Relaxed structures: CaMgGe

Biaxial strain was applied to CaMgGe in the (111) plane. Positive strain is tensile. The atoms and the rest of the lattice relaxed, so that the only stress is the imposed one.

CaMgGe (F-43m), -1% biaxial strain in the (111) plane, relaxed in PBEsol (VASP):
{"group": "R3m", "cell": {"a": 4.699, "c": 11.71}, "sites": [["Ca", "3a", 0, 0, 0.7508], ["Ge", "3a", 0, 0, 0.9991], ["Mg", "3a", 0, 0, 0.2501]]}

CaMgGe (F-43m), -2% biaxial strain in the (111) plane, relaxed in PBEsol (VASP):
{"group": "R3m", "cell": {"a": 4.651, "c": 11.804}, "sites": [["Ca", "3a", 0, 0, 0.7517], ["Ge", "3a", 0, 0, 0.998], ["Mg", "3a", 0, 0, 0.2503]]}

CaMgGe (F-43m), -3% biaxial strain in the (111) plane, relaxed in PBEsol (VASP):
{"group": "R3m", "cell": {"a": 4.604, "c": 11.908}, "sites": [["Ca", "3a", 0, 0, 0.7525], ["Ge", "3a", 0, 0, 0.9969], ["Mg", "3a", 0, 0, 0.2506]]}

CaMgGe (F-43m), -3% biaxial strain in the (111) plane, other dimensions held, relaxed in PBEsol (VASP):
{"group": "R3m", "cell": {"a": 4.604, "c": 11.626}, "sites": [["Ca", "3a", 0, 0, 0.7516], ["Ge", "3a", 0, 0, 0.9984], ["Mg", "3a", 0, 0, 0.2499]]}
